Relaxed structures: HfVF6

In HfVF6, every V atom was replaced by Nb or Ta. Each began in the structure of HfVF6, and the atoms and the lattice relaxed within its symmetry.

HfVF6 (Fm-3m), spin-polarized, relaxed in LDA (VASP):
{"group": "Fm-3m", "cell": {"a": 7.948}, "sites": [["F", "24e", 0, 0, 0.2489], ["Hf", "4a", 0, 0, 0], ["V", "4b", 0, 0, 0.5]]}

HfVF6 (Fm-3m), spin-polarized, relaxed in SCAN+rVV10 (VASP):
{"group": "Fm-3m", "cell": {"a": 8.059}, "sites": [["F", "24e", 0, 0, 0.2457], ["Hf", "4a", 0, 0, 0], ["V", "4b", 0, 0, 0.5]]}

HfNbF6 (Fm-3m), relaxed in LDA (VASP) (doubtful: a missing or small moment may come from starting with too little spin, or none):
{"group": "Fm-3m", "cell": {"a": 8.145}, "sites": [["F", "24e", 0, 0, 0.246], ["Hf", "4a", 0, 0, 0], ["Nb", "4b", 0, 0, 0.5]]}

HfNbF6 (Fm-3m), relaxed in SCAN+rVV10 (VASP) (doubtful: a missing or small moment may come from starting with too little spin, or none):
{"group": "Fm-3m", "cell": {"a": 8.242}, "sites": [["F", "24e", 0, 0, 0.2429], ["Hf", "4a", 0, 0, 0], ["Nb", "4b", 0, 0, 0.5]]}

HfTaF6 (Fm-3m), unstable to distortion according to a learned potential, relaxed in LDA (VASP) (doubtful: a missing or small moment may come from starting with too little spin, or none):
{"group": "Fm-3m", "cell": {"a": 8.123}, "sites": [["F", "24e", 0, 0, 0.2486], ["Hf", "4a", 0, 0, 0], ["Ta", "4b", 0, 0, 0.5]]}

HfTaF6 (Fm-3m), unstable to distortion according to a learned potential, relaxed in SCAN+rVV10 (VASP) (doubtful: a missing or small moment may come from starting with too little spin, or none):
{"group": "Fm-3m", "cell": {"a": 8.191}, "sites": [["F", "24e", 0, 0, 0.2469], ["Hf", "4a", 0, 0, 0], ["Ta", "4b", 0, 0, 0.5]]}

HfTaF6 (Fm-3m), unstable to distortion according to a learned potential, relaxed in HSE06 (our DFT code) (doubtful: a missing or small moment may come from starting with too little spin, or none):
{"group": "Fm-3m", "cell": {"a": 8.274}, "sites": [["F", "24e", 0, 0, 0.2471], ["Hf", "4a", 0, 0, 0], ["Ta", "4b", 0, 0, 0.5]]}

HfTaF6 (Fm-3m), held on the lattice of HfVF6, relaxed in LDA (VASP) (doubtful: a missing or small moment may come from starting with too little spin, or none):
{"group": "Fm-3m", "cell": {"a": 7.949}, "sites": [["F", "24e", 0, 0, 0.2491], ["Hf", "4a", 0, 0, 0], ["Ta", "4b", 0, 0, 0.5]]}

HfTaF6 (Fm-3m), held on the lattice of HfVF6, relaxed in SCAN+rVV10 (VASP) (doubtful: a missing or small moment may come from starting with too little spin, or none):
{"group": "Fm-3m", "cell": {"a": 8.06}, "sites": [["F", "24e", 0, 0, 0.2476], ["Hf", "4a", 0, 0, 0], ["Ta", "4b", 0, 0, 0.5]]}

HfTaF6 (Fm-3m), held on the lattice of HfVF6, relaxed in HSE06 (our DFT code) (doubtful: a missing or small moment may come from starting with too little spin, or none):
{"group": "Fm-3m", "cell": {"a": 8.159}, "sites": [["F", "24e", 0, 0, 0.2479], ["Hf", "4a", 0, 0, 0], ["Ta", "4b", 0, 0, 0.5]]}
